Relaxed structures: Fe3Co2

Biaxial strain was applied to Fe3Co2 in the (001) plane. Positive strain is tensile. Indices refer to the conventional cell of the ordered crystal (Fmmm). On the cubic axes of the simpler crystal in which Fe and Co aren't told apart, (001) is of the type {110}. The atoms and the rest of the lattice relaxed, so that the only stress is the imposed one.

Fe3Co2 (Fmmm), spin-polarized, relaxed in PBEsol (VASP):
{"group": "Fmmm", "cell": {"a": 2.784, "b": 3.945, "c": 19.77}, "sites": [["Co", "8i", 0, 0, 0.2002], ["Fe", "4a", 0, 0, 0], ["Fe", "8i", 0, 0, 0.399]]}

Fe3Co2 (Fmmm), +0.75% biaxial strain in the (001) plane, spin-polarized, relaxed in PBEsol (VASP):
{"group": "Fmmm", "cell": {"a": 2.805, "b": 3.975, "c": 19.664}, "sites": [["Co", "8i", 0, 0, 0.2002], ["Fe", "4a", 0, 0, 0], ["Fe", "8i", 0, 0, 0.3989]]}

Fe3Co2 (Fmmm), +1.5% biaxial strain in the (001) plane, spin-polarized, relaxed in PBEsol (VASP):
{"group": "Fmmm", "cell": {"a": 2.825, "b": 4.004, "c": 19.554}, "sites": [["Co", "8i", 0, 0, 0.2002], ["Fe", "4a", 0, 0, 0], ["Fe", "8i", 0, 0, 0.3988]]}

Fe3Co2 (Fmmm), +2.25% biaxial strain in the (001) plane, spin-polarized, relaxed in PBEsol (VASP):
{"group": "Fmmm", "cell": {"a": 2.846, "b": 4.034, "c": 19.443}, "sites": [["Co", "8i", 0, 0, 0.2003], ["Fe", "4a", 0, 0, 0], ["Fe", "8i", 0, 0, 0.3988]]}

Fe3Co2 (Fmmm), +2.25% biaxial strain in the (001) plane, other dimensions held, spin-polarized, relaxed in PBEsol (VASP):
{"group": "Fmmm", "cell": {"a": 2.846, "b": 4.034, "c": 19.77}, "sites": [["Co", "8i", 0, 0, 0.2002], ["Fe", "4a", 0, 0, 0], ["Fe", "8i", 0, 0, 0.3987]]}
